Magnetic moments of Rb4NiFe2O6 (C2/m)

The starting structure is that of K4Ni3O6 (C2/m), with the Ni on one of its sites replaced by Fe, and K replaced by Rb.

Method
VASP relaxed the atoms and the lattice in PBE+U, with PBE PAW potentials (O, Fe_pv, Ni_pv, Rb_sv), a 520 eV cutoff, Gaussian smearing of 0.05 eV, U = 5.3 eV on Fe d, U = 6.2 eV on Ni d and 4×4×3 k-points along the computed cell's own vectors. r2SCAN was run once at that geometry, with no U, from the same starting spins. The spins are collinear and spin–orbit coupling is left out, so no moment has an orbital part. An atom's moment is the part within a sphere round it, so the atoms' moments needn't add up to the cell's. In a test, such moments on V to Ni lay typically 0.2 to 0.4 μB from measured ordered moments. In a test, a search of spin orders like the one below ended with antiparallel spins for three in four known antiferromagnets, and with parallel ones for seven in eight ferromagnets.

Computing times, on virtual CPUs of a shared Intel Xeon server
Method | k-points | Work | Runs | Total CPU time
PBE+U (VASP) | 4×4×3 | 1 cell of 13 atoms, relaxed | 16 | 30 h
r2SCAN (VASP) | 4×4×3 | 1 cell of 13 atoms, fixed geometry | 1 | 37 min
A total includes any relaxation, mostly from another method's geometry, and further runs for band edges, spin states, other properties or references, whose cells and meshes can differ.

The PBE+U formation energy is against the pure elements, each relaxed by the same method but with no U on Fe or Ni. It includes the fitted corrections of Wang et al. (2021) that the Materials Project uses: −0.687 eV for each O, −2.256 eV for each Fe and −2.541 eV for each Ni. In a test on known compounds, such values lay typically 0.05 eV per atom from measured enthalpies, and over 0.18 in one case of ten. It doesn't show whether the crystal is stable against other compounds.

Structure
The crystal is monoclinic, C2/m (No. 12), with a = 9.684 Å, b = 6.426 Å, c = 8.081 Å, β = 91.0°. These and the sites are of the conventional cell, and the computed one has 13 atoms.

Element | Site | Position | Spin moment in PBE+U (μB) | Spin moment in r2SCAN (μB)
O | 8j | 0.0568, 0.1961, 0.1642 | 0.00 | 0.07
O | 4h | 0, 0.1941, 1/2 | −0.02 | 0.07
Fe | 4i | 0.0286, 0, 0.3284 | 3.00 | 2.74
Ni | 2a | 0, 0, 0 | 0.01 | 0.06
Rb | 4i | 0.3262, 0, 0.6251 | 0.00 | 0.00
Rb | 4i | 0.3427, 0, 0.0992 | 0.00 | 0.00

Results
Net spin moment of the 13-atom cell: PBE+U gives 6.00 μB, r2SCAN gives 6.00 μB
Formation energy: PBE+U gives −1.510 eV/atom
Volume: PBE+U gives 19.34 Å³ per atom

In PBE+U the state given has parallel spins, and a gap at the computed k-points. Its spins started with sizes of 5 μB on Fe and 1 μB on Ni. The crystal was first relaxed from a start with parallel spins, and two other patterns of signs were then tried at that geometry. The first state is the one given. The nearest other had antiparallel spins that cancel, and lay 17 meV per atom of Fe above it. An order that wasn't tried may lie lower. The same was done from high starting moments on Ni, which ended 3 meV per atom higher, with up to 1.7 μB on Ni. The relaxation kept the symmetry of the atoms and their starting spins. Any distortions of under 0.02 Å were then averaged out.